Relaxed structures: Ti5Al

In Ti5Al, every Ti atom was replaced by Sc or Hf. Each began in the structure of Ti5Al, and the atoms and the lattice relaxed within its symmetry.

Ti5Al (P-62m), unstable to distortion according to a learned potential, relaxed in r2SCAN (VASP):
{"group": "P-62m", "cell": {"a": 5.026, "c": 4.632}, "sites": [["Al", "1a", 0, 0, 0], ["Ti", "2c", "1/3", "2/3", 0], ["Ti", "3g", 0, 0.6797, 0.5]]}

Ti5Al (P-62m), unstable to distortion according to a learned potential, relaxed in PBEsol (VASP):
{"group": "P-62m", "cell": {"a": 4.967, "c": 4.595}, "sites": [["Al", "1a", 0, 0, 0], ["Ti", "2c", "1/3", "2/3", 0], ["Ti", "3g", 0, 0.6778, 0.5]]}

Ti5Al (P-62m), unstable to distortion according to a learned potential, relaxed in revTPSS (VASP):
{"group": "P-62m", "cell": {"a": 4.977, "c": 4.605}, "sites": [["Al", "1a", 0, 0, 0], ["Ti", "2c", "1/3", "2/3", 0], ["Ti", "3g", 0, 0.6773, 0.5]]}

Ti5Al (P-62m), unstable to distortion according to a learned potential, relaxed in OFR2 (VASP):
{"group": "P-62m", "cell": {"a": 4.995, "c": 4.614}, "sites": [["Al", "1a", 0, 0, 0], ["Ti", "2c", "1/3", "2/3", 0], ["Ti", "3g", 0, 0.6784, 0.5]]}

Sc5Al (P-62m), relaxed in r2SCAN (VASP):
{"group": "P-62m", "cell": {"a": 5.599, "c": 5.073}, "sites": [["Al", "1a", 0, 0, 0], ["Sc", "2c", "1/3", "2/3", 0], ["Sc", "3g", 0, 0.687, 0.5]]}

Sc5Al (P-62m), relaxed in PBEsol (VASP):
{"group": "P-62m", "cell": {"a": 5.516, "c": 5.01}, "sites": [["Al", "1a", 0, 0, 0], ["Sc", "2c", "1/3", "2/3", 0], ["Sc", "3g", 0, 0.6849, 0.5]]}

Sc5Al (P-62m), relaxed in revTPSS (VASP):
{"group": "P-62m", "cell": {"a": 5.54, "c": 5.032}, "sites": [["Al", "1a", 0, 0, 0], ["Sc", "2c", "1/3", "2/3", 0], ["Sc", "3g", 0, 0.6845, 0.5]]}

Sc5Al (P-62m), relaxed in OFR2 (VASP):
{"group": "P-62m", "cell": {"a": 5.561, "c": 5.043}, "sites": [["Al", "1a", 0, 0, 0], ["Sc", "2c", "1/3", "2/3", 0], ["Sc", "3g", 0, 0.6852, 0.5]]}

Hf5Al (P-62m), relaxed in PBEsol (VASP):
{"group": "P-62m", "cell": {"a": 5.361, "c": 4.942}, "sites": [["Al", "1a", 0, 0, 0], ["Hf", "2c", "1/3", "2/3", 0], ["Hf", "3g", 0, 0.6777, 0.5]]}

Hf5Al (P-62m), relaxed in revTPSS (VASP):
{"group": "P-62m", "cell": {"a": 5.372, "c": 4.944}, "sites": [["Al", "1a", 0, 0, 0], ["Hf", "2c", "1/3", "2/3", 0], ["Hf", "3g", 0, 0.6778, 0.5]]}

Hf5Al (P-62m), relaxed in OFR2 (VASP):
{"group": "P-62m", "cell": {"a": 5.38, "c": 4.944}, "sites": [["Al", "1a", 0, 0, 0], ["Hf", "2c", "1/3", "2/3", 0], ["Hf", "3g", 0, 0.6784, 0.5]]}

Hf5Al (P-62m), held on the lattice of Ti5Al, relaxed in r2SCAN (VASP):
{"group": "P-62m", "cell": {"a": 5.027, "c": 4.632}, "sites": [["Al", "1a", 0, 0, 0], ["Hf", "2c", "1/3", "2/3", 0], ["Hf", "3g", 0, 0.6802, 0.5]]}

Hf5Al (P-62m), held on the lattice of Ti5Al, relaxed in PBEsol (VASP):
{"group": "P-62m", "cell": {"a": 4.967, "c": 4.595}, "sites": [["Al", "1a", 0, 0, 0], ["Hf", "2c", "1/3", "2/3", 0], ["Hf", "3g", 0, 0.6786, 0.5]]}

Hf5Al (P-62m), held on the lattice of Ti5Al, relaxed in revTPSS (VASP):
{"group": "P-62m", "cell": {"a": 4.977, "c": 4.604}, "sites": [["Al", "1a", 0, 0, 0], ["Hf", "2c", "1/3", "2/3", 0], ["Hf", "3g", 0, 0.6787, 0.5]]}

Hf5Al (P-62m), held on the lattice of Ti5Al, relaxed in OFR2 (VASP):
{"group": "P-62m", "cell": {"a": 4.995, "c": 4.614}, "sites": [["Al", "1a", 0, 0, 0], ["Hf", "2c", "1/3", "2/3", 0], ["Hf", "3g", 0, 0.6792, 0.5]]}
